Monoclinic Zr3Pt2Se10 from first principles

This crystal was derived from Hf3Pt2Se10 (C2/m; itself made from HfSe2 by substitution) by replacing Hf by Zr.

VASP relaxed the cell in HSE06+D3, with PBE PAW potentials (Se, Zr_sv, Pt), a 450 eV cutoff, Gaussian smearing of 0.02 eV, 25% exact exchange screened at 0.2 1/Å, and energies, forces and stresses corrected to twice the k-points along each axis by r2SCAN's change. A copy was also relaxed with r2SCAN+D3(BJ) (VASP) and the machine-learned potential PET-MAD-S 1.6+D3(BJ).

Computing times, on virtual CPUs of a shared AMD EPYC server
Method | k-points | One run
HSE06+D3 (VASP) | 3×3×1 | 6.7 min on 8 CPUs
r2SCAN+D3(BJ) (VASP) | 7×7×2 | 3.1 min on 8 CPUs
TASK (VASP) | 7×7×2 | 5.5 min on 4 CPUs
PET-MAD-S 1.6+D3(BJ) | n/a | under 1 s on 1 CPU
One run is the wall time to compute the 15-atom cell from scratch, at fixed geometry with those k-points, plus any analysis of its bands, orbitals and charges, which differs between methods. Semilocal runs correct the energies, forces and stresses of HSE06+D3 (VASP) for a coarse k-mesh, and a single run's time leaves them out.

Spin-orbit coupling is left out of the properties listed below, though the crystal holds Pt. HSE06+D3 (VASP): In tests on layered crystals, this functional mostly had a layer's own lattice within 1%, but put the layers 2 to 3% too far apart. The HSE06+D3 k-mesh is coarse, which can put its gap about 0.1 eV off.

Property | HSE06+D3 | r2SCAN+D3(BJ) | PET-MAD-S 1.6+D3(BJ)
Band gap (eV) | 1.07 | 0.56 | n/a
Formation energy (eV/atom) | n/a | −1.095 | −1.104
Volume per atom (Å³) | 24.58 | 24.30 | 24.05
Bulk modulus (GPa) | n/a | n/a | 33
Harmonic-mean electron mass (m_e) | n/a | 0.534 | n/a

In HSE06+D3 the gap is nearly direct; the valence edge is mainly Se p. Rev-vdW-DF2 in the program VASP disagrees on the band gap, giving 0.12 eV.

At 0 K, PET-MAD-S 1.6+D3(BJ) finds no imaginary vibration in a supercell of 30 atoms.

The crystal is monoclinic, C2/m (No. 12), with a = 14.214 Å, b = 3.734 Å, c = 13.894 Å, β = 90.2°. Its sites are Se 4i (0.3661, 0, 0.0113), 4i (3/4, 0, 0.2193), 4i (0.0180, 0, 0.1919), 4i (0.1829, 0, 0.4246), 4i (0.4163, 0, 0.3929); Zr 4i (0.3829, 0, 0.2051), 2a (0, 0, 0); Pt 4i (0.2031, 0, 0.6014).